Crystal record: CeCrAsS (P4/nmm)

This crystal was derived from LaCrAsS (P4/nmm; itself made from LaFeAsO by substitution) by replacing La by Ce.

How was it computed?
Structure relaxed by PBEsol in our DFT code. Relaxed separately: the machine-learned potential PET-OMat-S.

Computing times, on virtual CPUs of a shared Intel Xeon (Granite Rapids) server
Method | k-points | One run
PBEsol (our DFT code) | 8×8×4 | 3.2 min on 2 CPUs
HSE03 (our DFT code) | 5×5×3 | 6.3 min on 2 CPUs
PET-OMat-S | n/a | under 1 s on 1 CPU
One run is the wall time to compute the 8-atom cell from scratch, at fixed geometry with those k-points, plus any analysis of its bands, orbitals and charges, which differs between methods.

The density of states is a broadened average over interpolated bands, and can be 20% or more from the value at the Fermi level itself. The orbitals' densities at the program's own Fermi level add up to more than the PBEsol density of states. Two such values in three are over 10% too low, and some by half. The formation energy's elemental references include the S8 molecule. Bulk CeCrAsS was computed with one antiparallel order, which can lower its symmetry. At its relaxed geometry under PBEsol, the parallel order ends about 280 meV per magnetic atom higher, and no other order was tried.

What does the calculation predict?
Property | Method and value
Formation energy (eV/atom) | PBEsol gives −0.963, PET-OMat-S gives −0.935
Volume per atom (Å³) | PBEsol gives 19.07, PET-OMat-S gives 20.54
Bulk modulus (GPa) | PET-OMat-S gives 40
Density of states at E_F (states/eV per atom) | PBEsol gives 0.69

It has no band gap in PBEsol, and the states at the Fermi level are mainly Ce f. Local-orbital PBE in the program CP2K has no result, as it didn't converge within the allowed steps.

What is known of its stability?
At 0 K, PET-OMat-S finds no imaginary vibration in a supercell of 32 atoms.

Where are the atoms?
The crystal is tetragonal (P4/nmm). Its primitive cell in JSON:
{"lattice_angstrom": [[4.1363, 0.0, 0.0], [0.0, 4.1363, 0.0], [0.0, 0.0, 8.9158]], "species": ["S", "S", "Cr", "Cr", "As", "As", "Ce", "Ce"], "fractional": [[0.0, 0.0, 0.0], [0.5, 0.5, 0.0], [0.0, 0.0, 0.5], [0.5, 0.5, 0.5], [0.5, 0.0, 0.6606], [0.0, 0.5, 0.3394], [0.5, 0.0, 0.1969], [0.0, 0.5, 0.8031]]}